Relaxed structures: Hf3ZrO8

One point defect at a time was put into Hf3ZrO8: O vacancy (next to 1 Hf and 1 Zr); Zr-on-Hf antisite (site 1 of 2); H interstitial. The perfect cell has 24 atoms. Its lattice was held, and the atoms relaxed.

A neutral Zr-on-Hf antisite (site 1 of 2) in Hf3ZrO8 (I-42m), 24-atom cell, relaxed in PBE (VASP):
{"group": "Amm2", "cell": {"a": 7.194, "b": 7.194, "c": 10.484}, "sites": [["Hf", "2b", 0.5, 0, 0.5], ["Hf", "8f", 0.2505, 0.2499, 0.75], ["O", "4c", 0.25, 0, 0.9012], ["O", "4c", 0.2511, 0, 0.1533], ["O", "4c", 0.2515, 0, 0.6531], ["O", "4c", 0.2515, 0, 0.4022], ["O", "4d", 0, 0.249, 0.3465], ["O", "4d", 0, 0.2499, 0.0986], ["O", "4e", 0.5, 0.2485, 0.5979], ["O", "4e", 0.5, 0.2487, 0.3471], ["Zr", "2a", 0, 0, 0], ["Zr", "2a", 0, 0, 0.4994], ["Zr", "2b", 0.5, 0, 0.0006]]}
